Relaxed structures: HfPd2Cu

Films of HfPd2Cu with (110) faces were cut to different thicknesses. Each has the bulk's composition, and bare surfaces. The in-plane lattice was held at the bulk's, and all atoms relaxed.

The (110) surface of HfPd2Cu (P4/mmm), 4.7 Å film, relaxed in r2SCAN:
8
Lattice="5.5842 0 0 0 4.7331 0 0 0 15.352" pbc="T T F"
Hf 0 2.367 6.487
Cu 2.792 2.367 6.529
Pd 1.421 0 6.643
Pd 4.163 0 6.643
Pd 1.421 2.367 8.709
Pd 4.163 2.367 8.709
Cu 2.792 0 8.823
Hf 0 0 8.865

The (110) surface of HfPd2Cu (P4/mmm), 4.7 Å film, relaxed in PBEsol:
8
Lattice="5.5459 0 0 0 4.7041 0 0 0 15.352" pbc="T T F"
Hf 0 2.352 6.479
Cu 2.773 2.352 6.506
Pd 1.413 0 6.661
Pd 4.132 0 6.661
Pd 1.413 2.352 8.691
Pd 4.132 2.352 8.691
Cu 2.773 0 8.846
Hf 0 0 8.873

The (110) surface of HfPd2Cu (P4/mmm), 7.1 Å film, relaxed in r2SCAN:
12
Lattice="5.5842 0 0 0 4.7331 0 0 0 17.7041" pbc="T T F"
Hf 0 2.367 6.476
Pd 1.446 0 6.622
Pd 4.138 0 6.622
Cu 2.792 2.367 6.566
Hf 0 0 8.852
Cu 2.792 0 8.852
Pd 1.422 2.367 8.852
Pd 4.162 2.367 8.852
Pd 1.446 0 11.082
Pd 4.138 0 11.082
Cu 2.792 2.367 11.138
Hf 0 2.367 11.228

The (110) surface of HfPd2Cu (P4/mmm), 7.1 Å film, relaxed in PBEsol:
12
Lattice="5.5459 0 0 0 4.7041 0 0 0 17.7041" pbc="T T F"
Hf 0 2.352 6.483
Pd 1.437 0 6.633
Pd 4.109 0 6.633
Cu 2.773 2.352 6.573
Hf 0 0 8.852
Cu 2.773 0 8.852
Pd 1.412 2.352 8.852
Pd 4.134 2.352 8.852
Pd 1.437 0 11.071
Pd 4.109 0 11.071
Cu 2.773 2.352 11.131
Hf 0 2.352 11.221

The (110) surface of HfPd2Cu (P4/mmm), 9.4 Å film, relaxed in r2SCAN:
16
Lattice="5.5842 0 0 0 4.7331 0 0 0 20.0561" pbc="T T F"
Hf 0 2.367 6.431
Cu 2.792 2.367 6.468
Pd 1.457 0 6.672
Pd 4.127 0 6.672
Pd 1.437 2.367 8.753
Pd 4.148 2.367 8.753
Hf 0 0 8.861
Cu 2.792 0 8.999
Cu 2.792 2.367 11.057
Hf 0 2.367 11.195
Pd 1.437 0 11.303
Pd 4.148 0 11.303
Pd 1.457 2.367 13.384
Pd 4.127 2.367 13.384
Hf 0 0 13.625
Cu 2.792 0 13.588

The (110) surface of HfPd2Cu (P4/mmm), 9.4 Å film, relaxed in PBEsol:
16
Lattice="5.5459 0 0 0 4.7041 0 0 0 20.0561" pbc="T T F"
Hf 0 2.352 6.438
Cu 2.773 2.352 6.472
Pd 1.447 0 6.697
Pd 4.098 0 6.697
Pd 1.427 2.352 8.745
Pd 4.119 2.352 8.745
Hf 0 0 8.877
Cu 2.773 0 9.019
Cu 2.773 2.352 11.037
Hf 0 2.352 11.179
Pd 1.427 0 11.311
Pd 4.119 0 11.311
Pd 1.447 2.352 13.359
Pd 4.098 2.352 13.359
Hf 0 0 13.618
Cu 2.773 0 13.584
